Relaxed structures: CoTe2

Films of CoTe2 with (010) faces were cut to different thicknesses. Each has the bulk's composition, and bare surfaces. The in-plane lattice was held at the bulk's, and all atoms relaxed.

The (010) surface of CoTe2 (Pnnm), 6.3 Å film, spin-polarized, relaxed in PBE (Quantum ESPRESSO):
6
Lattice="3.9391 0 0 0 5.3576 0 0 0 17.8926" pbc="T T F"
Te 0 4.028 6.415
Co 1.97 2.773 7.509
Te 0 1.236 8.106
Te 1.97 3.915 9.787
Co 0 0.094 10.383
Te 1.97 1.349 11.478

The (010) surface of CoTe2 (Pnnm), 9.4 Å film, spin-polarized, relaxed in PBE (Quantum ESPRESSO):
9
Lattice="3.9391 0 0 0 5.3576 0 0 0 21.0426" pbc="T T F"
Te 0 3.869 6.402
Co 1.97 2.684 7.529
Te 0 1.141 8.107
Te 1.97 3.898 9.677
Co 0 0 10.521
Te 1.97 1.46 11.365
Te 0 4.217 12.936
Co 1.97 2.673 13.514
Te 0 1.489 14.641

The (010) surface of CoTe2 (Pnnm), 12.6 Å film, spin-polarized, relaxed in PBE (Quantum ESPRESSO):
12
Lattice="3.9391 0 0 0 5.3576 0 0 0 24.1925" pbc="T T F"
Te 0 3.904 6.379
Co 1.97 2.745 7.533
Te 0 1.2 8.094
Te 1.97 3.966 9.654
Co 0 0.043 10.54
Te 1.97 1.537 11.366
Te 0 4.216 12.826
Co 1.97 2.721 13.652
Te 0 1.287 14.539
Te 1.97 3.878 16.098
Co 0 0.066 16.659
Te 1.97 1.225 17.813

The (010) surface of CoTe2 (Pnnm), 15.7 Å film, spin-polarized, relaxed in PBE (Quantum ESPRESSO):
15
Lattice="3.9391 0 0 0 5.3576 0 0 0 27.3424" pbc="T T F"
Te 0 3.879 6.379
Co 1.97 2.721 7.531
Te 0 1.176 8.085
Te 1.97 3.946 9.648
Co 0 0.015 10.548
Te 1.97 1.498 11.367
Te 0 4.154 12.803
Co 1.97 2.679 13.671
Te 0 1.203 14.54
Te 1.97 3.86 15.975
Co 0 5.343 16.794
Te 1.97 1.411 17.695
Te 0 4.182 19.258
Co 1.97 2.636 19.812
Te 0 1.479 20.963
